Relaxed structures: TiTa2NbAl12

In TiTa2NbAl12, one Ta atom in 4 was replaced by Sc or Zr. All runs used one cell of 32 atoms, in which the atoms and the lattice relaxed.

Sc substituting for Ta in TiTa2NbAl12 (Pmmm), 1 in 4, relaxed in r2SCAN (VASP):
{"group": "Cmm2", "cell": {"a": 7.675, "b": 17.204, "c": 7.684}, "sites": [["Al", "4d", 0.2474, 0.5, 0.498], ["Al", "4d", 0.2482, 0.5, 0.0024], ["Al", "4e", 0, 0.1258, 0.0024], ["Al", "4e", 0, 0.1267, 0.4973], ["Al", "4e", 0, 0.2488, 0.2521], ["Al", "4e", 0, 0.2491, 0.7475], ["Al", "4e", 0, 0.374, 0.4987], ["Al", "4e", 0, 0.3748, 0.0013], ["Al", "8f", 0.2472, 0.3738, 0.7498], ["Al", "8f", 0.2486, 0.3746, 0.2503], ["Nb", "4c", 0.25, 0.25, 0.0002], ["Sc", "2a", 0, 0, 0.7491], ["Ta", "2a", 0, 0, 0.2511], ["Ta", "2b", 0, 0.5, 0.2501], ["Ta", "2b", 0, 0.5, 0.7504], ["Ti", "4c", 0.25, 0.25, 0.4994]]}

Sc substituting for Ta in TiTa2NbAl12 (Pmmm), 1 in 4, relaxed in PBEsol (GPAW):
{"group": "Cmm2", "cell": {"a": 7.67, "b": 17.21, "c": 7.678}, "sites": [["Al", "4d", 0.2479, 0, 0.5015], ["Al", "4d", 0.2487, 0, 0.9981], ["Al", "4e", 0, 0.1253, 0.9988], ["Al", "4e", 0, 0.1261, 0.5012], ["Al", "4e", 0, 0.2506, 0.2525], ["Al", "4e", 0, 0.2511, 0.7478], ["Al", "4e", 0, 0.3733, 0.5023], ["Al", "4e", 0, 0.3742, 0.998], ["Al", "8f", 0.2477, 0.1262, 0.2501], ["Al", "8f", 0.2487, 0.1255, 0.7497], ["Nb", "4c", 0.25, 0.25, 0.9999], ["Sc", "2b", 0, 0.5, 0.2509], ["Ta", "2a", 0, 0, 0.2496], ["Ta", "2a", 0, 0, 0.7499], ["Ta", "2b", 0, 0.5, 0.7489], ["Ti", "4c", 0.25, 0.25, 0.5005]]}

Zr substituting for Ta in TiTa2NbAl12 (Pmmm), 1 in 4, relaxed in r2SCAN (VASP):
{"group": "Cmm2", "cell": {"a": 7.683, "b": 17.209, "c": 7.677}, "sites": [["Al", "4d", 0.2471, 0, 0.5025], ["Al", "4d", 0.2477, 0, 0.9975], ["Al", "4e", 0, 0.1252, 0.9992], ["Al", "4e", 0, 0.126, 0.5008], ["Al", "4e", 0, 0.2505, 0.2524], ["Al", "4e", 0, 0.2505, 0.7477], ["Al", "4e", 0, 0.3731, 0.5024], ["Al", "4e", 0, 0.374, 0.9978], ["Al", "8f", 0.2476, 0.1261, 0.2502], ["Al", "8f", 0.249, 0.1254, 0.7496], ["Nb", "4c", 0.25, 0.25, 0.9994], ["Ta", "2a", 0, 0, 0.2499], ["Ta", "2a", 0, 0, 0.75], ["Ta", "2b", 0, 0.5, 0.7494], ["Ti", "4c", 0.25, 0.25, 0.5006], ["Zr", "2b", 0, 0.5, 0.2508]]}

Zr substituting for Ta in TiTa2NbAl12 (Pmmm), 1 in 4, relaxed in PBEsol (GPAW):
{"group": "Cmm2", "cell": {"a": 7.677, "b": 17.212, "c": 7.672}, "sites": [["Al", "4d", 0.2474, 0, 0.5022], ["Al", "4d", 0.248, 0, 0.9978], ["Al", "4e", 0, 0.1252, 0.9992], ["Al", "4e", 0, 0.1261, 0.5008], ["Al", "4e", 0, 0.2503, 0.2524], ["Al", "4e", 0, 0.2505, 0.7476], ["Al", "4e", 0, 0.3732, 0.5021], ["Al", "4e", 0, 0.3741, 0.998], ["Al", "8f", 0.2479, 0.1262, 0.2501], ["Al", "8f", 0.2491, 0.1255, 0.7497], ["Nb", "4c", 0.25, 0.25, 0.9995], ["Ta", "2a", 0, 0, 0.25], ["Ta", "2a", 0, 0, 0.75], ["Ta", "2b", 0, 0.5, 0.7493], ["Ti", "4c", 0.25, 0.25, 0.5006], ["Zr", "2b", 0, 0.5, 0.2508]]}
